Orthorhombic PtSiGe from first principles

This crystal was built from PtGe2 (Pnnm) by replacing 50% of the Ge by Si in an ordered pattern.

We optimised the atoms and lattice with plane-wave r2SCAN in our DFT code, keeping the symmetry. For comparison we relaxed it with the hybrid HSE06 (our DFT code), PBEsol (our DFT code) and the machine-learned potential MACE-MPA-0.

Computing times, on virtual CPUs of a shared AMD EPYC server
Method | k-points | One run
r2SCAN (our DFT code) | 7×6×13 | 1.7 min on 1 CPU
r2SCAN (VASP) | 7×6×13 | not given
PBEsol (our DFT code) | 7×6×13 | 66 s on 1 CPU
TPSS (VASP) | 7×6×13 | not given
HSE06 (our DFT code) | 6×5×11 | 1.9 min on 4 CPUs
MACE-MPA-0 | n/a | under 1 s on 1 CPU
One run is the wall time to compute the 6-atom cell from scratch, at fixed geometry with those k-points, plus any analysis of its bands, orbitals and charges, which differs between methods.

HSE06 tends to make a metal's bands too wide and its moments too large, so a GGA is often nearer to measurement. The density of states is a broadened average over interpolated bands, and can be 20% or more from the value at the Fermi level itself.

Formation energy (eV/atom): r2SCAN gives −0.376, HSE06 gives −0.455, PBEsol gives −0.443, MACE-MPA-0 gives −0.423
Volume per atom (Å³): r2SCAN gives 16.83, HSE06 gives 16.64, PBEsol gives 16.57, MACE-MPA-0 gives 17.15
Bulk modulus (GPa): HSE06 gives 148, PBEsol gives 147, MACE-MPA-0 gives 130
Density of states within 0.4 eV of E_F (states/eV per atom): r2SCAN gives 0.34, HSE06 gives 0.26, PBEsol gives 0.35
Shear modulus (GPa): HSE06 gives 72, PBEsol gives 62, MACE-MPA-0 gives 46
Debye temperature from elasticity (K): HSE06 gives 352, PBEsol gives 328, MACE-MPA-0 gives 286

It has no band gap in r2SCAN. It has none in HSE06 either.

At 0 K, r2SCAN finds no imaginary vibration at the zone centre. Its r2SCAN energy of mixing from PtGe2 and PtSi2 in the Pnnm structure is −5 meV/atom.

The crystal is orthorhombic (Pmn21). Its primitive cell in extended XYZ format, in Å:
6
Lattice="5.6986 0 0 0 6.134 0 0 0 2.8881" pbc="T T T"
Si 0.976 2.287 0
Si 1.874 5.354 1.444
Ge 4.79 3.816 0
Ge 3.758 0.749 1.444
Pt 0.086 0.031 0
Pt 2.763 3.098 1.444